Relaxed structures: CoAl2Si2

In CoAl2Si2, every Si atom was replaced by Ga, Ge, Sn or Pb. Each began in the structure of CoAl2Si2, and the atoms and the lattice relaxed within its symmetry.

CoAl2Ga2 (C2/m), relaxed in PBEsol (GPAW):
{"group": "C2/m", "cell": {"a": 8.627, "b": 3.618, "c": 9.853, "beta": 99.1}, "sites": [["Al", "4i", 0.0837, 0, 0.6898], ["Al", "4i", 0.097, 0.5, 0.1581], ["Co", "4i", 0.2026, 0, 0.3066], ["Ga", "4i", 0.1398, 0.5, 0.4588], ["Ga", "4i", 0.1996, 0.5, 0.9089]]}

CoAl2Ge2 (C2/m), relaxed in PBEsol (GPAW):
{"group": "C2/m", "cell": {"a": 8.683, "b": 3.715, "c": 9.592, "beta": 92.79}, "sites": [["Al", "4i", 0.0792, 0, 0.7021], ["Al", "4i", 0.1215, 0.5, 0.1666], ["Co", "4i", 0.2062, 0, 0.316], ["Ge", "4i", 0.1397, 0.5, 0.4646], ["Ge", "4i", 0.1687, 0.5, 0.9003]]}

CoAl2Sn2 (C2/m), relaxed in PBEsol (GPAW):
{"group": "C2/m", "cell": {"a": 9.098, "b": 3.906, "c": 10.524, "beta": 92.27}, "sites": [["Al", "4i", 0.0702, 0, 0.7092], ["Al", "4i", 0.1344, 0.5, 0.1849], ["Co", "4i", 0.2098, 0, 0.3098], ["Sn", "4i", 0.1417, 0.5, 0.4597], ["Sn", "4i", 0.1571, 0.5, 0.9066]]}

CoAl2Ge2 (C2/m), held on the lattice of CoAl2Si2, relaxed in r2SCAN (VASP):
{"group": "C2/m", "cell": {"a": 8.42, "b": 3.671, "c": 9.061, "beta": 96.21}, "sites": [["Al", "4i", 0.0911, 0, 0.6987], ["Al", "4i", 0.1002, 0.5, 0.1608], ["Co", "4i", 0.1935, 0, 0.3123], ["Ge", "4i", 0.1359, 0.5, 0.4629], ["Ge", "4i", 0.1904, 0.5, 0.9042]]}

CoAl2Ge2 (C2/m), held on the lattice of CoAl2Si2, relaxed in PBEsol (GPAW):
{"group": "C2/m", "cell": {"a": 8.47, "b": 3.667, "c": 9.085, "beta": 96.24}, "sites": [["Al", "4i", 0.0912, 0, 0.6974], ["Al", "4i", 0.0978, 0.5, 0.1608], ["Co", "4i", 0.194, 0, 0.3124], ["Ge", "4i", 0.1357, 0.5, 0.4634], ["Ge", "4i", 0.1919, 0.5, 0.9053]]}
